Relaxed structures: BC2N

Films of BC2N with (110) faces were cut to different thicknesses. Each has the bulk's composition, and bare surfaces. The in-plane lattice was held at the bulk's, and all atoms relaxed.

The (110) surface of BC2N (P2221), 5.1 Å film, relaxed in PBEsol (VASP):
16
Lattice="5.1012 0 0 0 3.5873 0 0 0 16.8699" pbc="T T F"
N 1.911 1.926 6.486
C 4.575 1.88 6.482
C 0.731 2.537 6.741
B 3.201 2.571 6.685
C 4.522 0.744 7.226
N 3.274 0.155 7.443
C 0.657 0.037 7.655
B 2.002 0.912 7.665
C 2.001 1.831 9.215
B 0.656 2.705 9.205
N 4.486 1.949 9.427
C 3.238 2.538 9.644
C 1.928 0.744 10.129
B 4.558 0.777 10.185
N 0.748 0.132 10.384
C 3.185 0.086 10.388

The (110) surface of BC2N (P2221), 7.7 Å film, relaxed in PBEsol (VASP):
24
Lattice="5.1012 0 0 0 3.5873 0 0 0 19.4202" pbc="T T F"
C 4.532 1.82 6.507
N 1.926 1.89 6.461
C 0.711 2.497 6.707
B 3.192 2.54 6.677
C 4.51 0.755 7.403
C 0.672 0.02 7.594
N 3.275 0.049 7.686
B 1.987 0.914 7.727
C 2.021 1.845 9.072
B 0.694 2.739 9.098
N 4.498 1.957 9.2
C 3.277 2.706 9.166
N 0.747 0.164 10.22
C 3.224 0.051 10.348
C 1.968 0.912 10.255
B 4.551 0.945 10.323
N 1.97 1.843 11.734
B 3.258 2.708 11.693
C 4.573 1.813 11.826
C 0.735 2.548 12.018
B 2.053 0.746 12.743
C 4.534 0.703 12.714
C 0.713 0.026 12.914
N 3.319 0.096 12.959

The (110) surface of BC2N (P2221), 10.2 Å film, relaxed in PBEsol (VASP):
32
Lattice="5.1012 0 0 0 3.5873 0 0 0 21.9706" pbc="T T F"
N 1.923 1.907 6.533
C 4.53 1.817 6.554
C 0.68 2.505 6.742
B 3.201 2.558 6.714
C 4.511 0.833 7.629
C 0.665 0.031 7.682
N 3.267 0.032 7.774
B 1.974 0.906 7.761
C 2 1.8 9.09
N 4.504 1.845 9.088
B 0.702 2.7 9.063
C 3.254 2.691 9.115
C 3.246 0.026 10.323
C 2.003 0.913 10.334
B 4.539 0.927 10.347
N 0.746 0.032 10.355
N 1.985 1.826 11.616
C 4.586 1.82 11.648
C 0.728 2.707 11.636
B 3.293 2.72 11.623
C 0.73 0.006 12.88
N 3.327 0.051 12.883
B 2.029 0.906 12.907
C 4.577 0.897 12.856
N 4.564 1.825 14.197
B 0.756 2.699 14.209
C 2.065 1.825 14.289
C 3.32 2.627 14.342
C 2.051 0.712 15.228
B 4.631 0.764 15.257
C 3.302 0.023 15.417
N 0.808 0.114 15.438

The (110) surface of BC2N (P2221), 12.8 Å film, relaxed in PBEsol (VASP):
40
Lattice="5.1012 0 0 0 3.5873 0 0 0 24.5209" pbc="T T F"
N 1.922 1.903 6.532
C 4.529 1.812 6.555
C 0.679 2.501 6.742
B 3.201 2.553 6.714
C 4.511 0.829 7.632
C 0.665 0.026 7.681
N 3.267 0.027 7.777
B 1.974 0.901 7.761
C 2 1.795 9.087
N 4.504 1.839 9.087
B 0.702 2.694 9.062
C 3.254 2.686 9.115
C 3.246 0.023 10.327
C 2.003 0.912 10.331
N 0.743 0.026 10.352
B 4.539 0.921 10.35
N 1.987 1.815 11.599
C 0.725 2.706 11.631
B 3.293 2.71 11.62
C 4.583 1.811 11.65
C 0.734 0.018 12.87
N 3.33 0.022 12.921
B 2.024 0.916 12.901
C 4.592 0.913 12.89
C 2.071 1.817 14.194
N 4.574 1.819 14.169
B 0.778 2.715 14.171
C 3.314 2.705 14.189
N 0.813 0.045 15.434
C 3.317 0.001 15.434
C 2.062 0.893 15.406
B 4.615 0.901 15.459
N 2.05 1.82 16.744
C 4.652 1.82 16.84
B 3.343 2.695 16.76
C 0.806 2.623 16.888
C 4.638 0.707 17.779
B 2.116 0.76 17.807
C 0.788 0.018 17.966
N 3.395 0.11 17.989
